Relaxed structures: WSe2

One point defect at a time was put into WSe2: W vacancy; H interstitial; F interstitial. The perfect cell has 24 atoms. Its lattice was held, and the atoms relaxed.

A neutral F interstitial in WSe2 (P63/mmc), 24-atom cell, relaxed in PBE+D3(BJ) (GPAW):
{"group": "P-3m1", "cell": {"a": 6.557, "c": 12.786}, "sites": [["F", "1b", 0, 0, 0.5], ["Se", "2d", "1/3", "2/3", 0.1062], ["Se", "2d", "1/3", "2/3", 0.3673], ["Se", "6i", 0.1665, 0.333, 0.8943], ["Se", "6i", 0.1677, 0.3354, 0.6332], ["W", "2c", 0, 0, 0.2356], ["W", "6i", 0.0019, 0.5009, 0.7652]]}
